Computed properties of In4TeS3 (Fmm2)

This crystal was built from InTe (I4/mcm) by replacing 75% of the Te by S in an ordered pattern.

Method
HSE06: hybrid DFT (our DFT code), gave the structure
r2SCAN: meta-GGA DFT (our DFT code), relaxed for itself
PET-MAD-S 1.6: machine-learned potential, relaxed for itself

Computing times, on virtual CPUs of a shared AMD EPYC server
Method | k-points | One run
HSE06 (our DFT code) | 5×5×5 | 73 s on 4 CPUs
r2SCAN (our DFT code) | 5×5×5 | 68 s on 1 CPU
r2SCAN-L (VASP) | 5×5×5 | not given
HISS (our DFT code) | 3×3×3 | 79 s on 1 CPU
PET-MAD-S 1.6 | n/a | under 1 s on 1 CPU
One run is the wall time to compute the 8-atom cell from scratch, at fixed geometry with those k-points, plus any analysis of its bands, orbitals and charges, which differs between methods. Semilocal runs correct the energies, forces and stresses of HISS (our DFT code) for a coarse k-mesh, and a single run's time leaves them out.

A machine-learned potential finds that this structure, once disturbed, distorts and gains at least 16 meV per atom. Spin-orbit coupling is left out of the properties listed below, though the crystal holds Te. The formation energy's elemental references include the S8 molecule.

Structure
{"space_group": "Fmm2 (No. 42)", "abc_angstrom": [6.755, 11.572, 11.59], "angles": [90, 90, 90], "sites": [["In", "8b", 0.25, 0.25, 0.2577], ["In", "8d", 0.2433, 0, 0.4917], ["S", "8c", 0, 0.162, 0.4917], ["S", "4a", 0, 0, 0.8371], ["Te", "4a", 0, 0, 0.1806]]}

Stability
At 0 K, PBEsol in our DFT code finds it unstable, with imaginary vibration at the zone centre (down to 42i cm⁻¹).

Properties
Band gap (eV): HSE06 gives 0.52, r2SCAN gives 0.25
Formation energy (eV/atom): HSE06 gives −0.455, r2SCAN gives −0.517, PET-MAD-S 1.6 gives −0.523
Volume per atom (Å³): HSE06 gives 28.31, r2SCAN gives 28.07, PET-MAD-S 1.6 gives 28.30

In HSE06 the gap is direct. LDA in the program GPAW disagrees on the volume per atom, giving 24.95 Å³. Local-orbital LDA in the program CP2K disagrees on the volume per atom, giving 25.40 Å³.